Relaxed structures: BaSnTi2O6

In BaSnTi2O6, every Ti atom was replaced by Zr or Hf. Each began in the structure of BaSnTi2O6, and the atoms and the lattice relaxed within its symmetry.

BaSnZr2O6 (P4/mmm), unstable to distortion according to a learned potential, relaxed in PBEsol (Quantum ESPRESSO):
{"group": "P4/mmm", "cell": {"a": 4.158, "c": 8.31}, "sites": [["Ba", "1d", 0.5, 0.5, 0.5], ["O", "1a", 0, 0, 0], ["O", "1b", 0, 0, 0.5], ["O", "4i", 0, 0.5, 0.2481], ["Sn", "1c", 0.5, 0.5, 0], ["Zr", "2g", 0, 0, 0.2469]]}

BaSnHf2O6 (P4/mmm), unstable to distortion according to a learned potential, relaxed in PBEsol (Quantum ESPRESSO):
{"group": "P4/mmm", "cell": {"a": 4.135, "c": 8.266}, "sites": [["Ba", "1d", 0.5, 0.5, 0.5], ["Hf", "2g", 0, 0, 0.2468], ["O", "1a", 0, 0, 0], ["O", "1b", 0, 0, 0.5], ["O", "4i", 0, 0.5, 0.2479], ["Sn", "1c", 0.5, 0.5, 0]]}

BaSnZr2O6 (P4/mmm), held on the lattice of BaSnTi2O6, relaxed in PBEsol (Quantum ESPRESSO):
{"group": "P4/mmm", "cell": {"a": 3.943, "c": 7.867}, "sites": [["Ba", "1d", 0.5, 0.5, 0.5], ["O", "1a", 0, 0, 0], ["O", "1b", 0, 0, 0.5], ["O", "4i", 0, 0.5, 0.2471], ["Sn", "1c", 0.5, 0.5, 0], ["Zr", "2g", 0, 0, 0.2474]]}
